Relaxed structures: GaAl2N3

A uniaxial stress strained GaAl2N3 along [0001]. Positive strain is tensile. Indices refer to the conventional cell of the ordered crystal (P3m1). On the cubic axes of the simpler crystal in which Al and Ga aren't told apart, [0001] is of the type <111>. The atoms and the rest of the lattice relaxed, so that the only stress is the imposed one.

GaAl2N3 (P3m1), +1% uniaxial strain along [0001], relaxed in PBEsol (VASP):
{"group": "P3m1", "cell": {"a": 3.119, "c": 7.727}, "sites": [["Al", "1a", 0, 0, 0.998], ["Al", "1c", "2/3", "1/3", 0.6691], ["Ga", "1b", "1/3", "2/3", 0.3344], ["N", "1a", 0, 0, 0.2436], ["N", "1b", "1/3", "2/3", 0.5888], ["N", "1c", "2/3", "1/3", 0.9162]]}

GaAl2N3 (P3m1), +1% uniaxial strain along [0001], relaxed in PBE (GPAW):
{"group": "P3m1", "cell": {"a": 3.159, "c": 7.829}, "sites": [["Al", "1a", 0, 0, 0.9968], ["Al", "1c", "2/3", "1/3", 0.6704], ["Ga", "1b", "1/3", "2/3", 0.3347], ["N", "1a", 0, 0, 0.2404], ["N", "1b", "1/3", "2/3", 0.5917], ["N", "1c", "2/3", "1/3", 0.9161]]}

GaAl2N3 (P3m1), +2% uniaxial strain along [0001], relaxed in PBEsol (VASP):
{"group": "P3m1", "cell": {"a": 3.114, "c": 7.803}, "sites": [["Al", "1a", 0, 0, 0.9984], ["Al", "1c", "2/3", "1/3", 0.6696], ["Ga", "1b", "1/3", "2/3", 0.3349], ["N", "1a", 0, 0, 0.2431], ["N", "1b", "1/3", "2/3", 0.5884], ["N", "1c", "2/3", "1/3", 0.9157]]}

GaAl2N3 (P3m1), +2% uniaxial strain along [0001], relaxed in PBE (GPAW):
{"group": "P3m1", "cell": {"a": 3.154, "c": 7.907}, "sites": [["Al", "1a", 0, 0, 0.9972], ["Al", "1c", "2/3", "1/3", 0.6708], ["Ga", "1b", "1/3", "2/3", 0.3352], ["N", "1a", 0, 0, 0.24], ["N", "1b", "1/3", "2/3", 0.5912], ["N", "1c", "2/3", "1/3", 0.9156]]}

GaAl2N3 (P3m1), +3% uniaxial strain along [0001], relaxed in PBEsol (VASP):
{"group": "P3m1", "cell": {"a": 3.11, "c": 7.88}, "sites": [["Al", "1a", 0, 0, 0.9988], ["Al", "1c", "2/3", "1/3", 0.6699], ["Ga", "1b", "1/3", "2/3", 0.3353], ["N", "1a", 0, 0, 0.2427], ["N", "1b", "1/3", "2/3", 0.588], ["N", "1c", "2/3", "1/3", 0.9153]]}

GaAl2N3 (P3m1), +3% uniaxial strain along [0001], relaxed in PBE (GPAW):
{"group": "P3m1", "cell": {"a": 3.15, "c": 7.984}, "sites": [["Al", "1a", 0, 0, 0.9976], ["Al", "1c", "2/3", "1/3", 0.6712], ["Ga", "1b", "1/3", "2/3", 0.3356], ["N", "1a", 0, 0, 0.2396], ["N", "1b", "1/3", "2/3", 0.5908], ["N", "1c", "2/3", "1/3", 0.9152]]}

GaAl2N3 (P3m1), +3% uniaxial strain along [0001], other dimensions held, relaxed in PBEsol (VASP):
{"group": "P3m1", "cell": {"a": 3.124, "c": 7.88}, "sites": [["Al", "1a", 0, 0, 0.9986], ["Al", "1c", "2/3", "1/3", 0.6697], ["Ga", "1b", "1/3", "2/3", 0.335], ["N", "1a", 0, 0, 0.2429], ["N", "1b", "1/3", "2/3", 0.5882], ["N", "1c", "2/3", "1/3", 0.9155]]}

GaAl2N3 (P3m1), +3% uniaxial strain along [0001], other dimensions held, relaxed in PBE (GPAW):
{"group": "P3m1", "cell": {"a": 3.165, "c": 7.984}, "sites": [["Al", "1a", 0, 0, 0.9975], ["Al", "1c", "2/3", "1/3", 0.6709], ["Ga", "1b", "1/3", "2/3", 0.3352], ["N", "1a", 0, 0, 0.2399], ["N", "1b", "1/3", "2/3", 0.591], ["N", "1c", "2/3", "1/3", 0.9155]]}
